Relaxed structures: PdAu6

In PdAu6, a fraction x of the Au atoms was replaced by Cu. Every composition used one cell of 14 atoms with 12 of these sites, and the atoms and the lattice relaxed.

PdAu6 (P4/mmm), relaxed in PBEsol (Quantum ESPRESSO):
{"group": "P4/mmm", "cell": {"a": 3.971, "c": 7.947}, "sites": [["Au", "1b", 0, 0, 0.5], ["Au", "1c", 0.5, 0.5, 0], ["Au", "4i", 0, 0.5, 0.2579], ["Pd", "1a", 0, 0, 0]]}

PdCu2Au4 (P4/mmm), relaxed in r2SCAN (VASP):
{"group": "P4/mmm", "cell": {"a": 3.988, "c": 7.222}, "sites": [["Au", "4i", 0, 0.5, 0.2701], ["Cu", "1b", 0, 0, 0.5], ["Cu", "1c", 0.5, 0.5, 0], ["Pd", "1a", 0, 0, 0]]}

PdCu2Au4 (P4/mmm), relaxed in PBEsol (Quantum ESPRESSO):
{"group": "P4/mmm", "cell": {"a": 3.955, "c": 7.126}, "sites": [["Au", "4i", 0, 0.5, 0.2706], ["Cu", "1b", 0, 0, 0.5], ["Cu", "1c", 0.5, 0.5, 0], ["Pd", "1a", 0, 0, 0]]}

PdCu4Au2 (P-4m2), relaxed in PBEsol (Quantum ESPRESSO):
{"group": "P-4m2", "cell": {"a": 3.726, "c": 7.267}, "sites": [["Au", "2g", 0, 0.5, 0.2721], ["Cu", "1b", 0.5, 0.5, 0], ["Cu", "1d", 0, 0, 0.5], ["Cu", "2g", 0, 0.5, 0.7363], ["Pd", "1a", 0, 0, 0]]}

Pd2Cu9Au3 (I4/mmm), relaxed in PBEsol (Quantum ESPRESSO):
{"group": "I4/mmm", "cell": {"a": 5.259, "c": 14.401}, "sites": [["Au", "2a", 0, 0, 0], ["Au", "4d", 0, 0.5, 0.25], ["Cu", "2b", 0, 0, 0.5], ["Cu", "16m", 0.2426, 0.2426, 0.3728], ["Pd", "4c", 0, 0.5, 0]]}

PdCu6 (P4/mmm), relaxed in r2SCAN (VASP):
{"group": "P4/mmm", "cell": {"a": 3.683, "c": 6.698}, "sites": [["Cu", "1b", 0, 0, 0.5], ["Cu", "1c", 0.5, 0.5, 0], ["Cu", "4i", 0, 0.5, 0.2717], ["Pd", "1a", 0, 0, 0]]}

PdCu6 (P4/mmm), relaxed in PBEsol (Quantum ESPRESSO):
{"group": "P4/mmm", "cell": {"a": 3.651, "c": 6.678}, "sites": [["Cu", "1b", 0, 0, 0.5], ["Cu", "1c", 0.5, 0.5, 0], ["Cu", "4i", 0, 0.5, 0.272], ["Pd", "1a", 0, 0, 0]]}
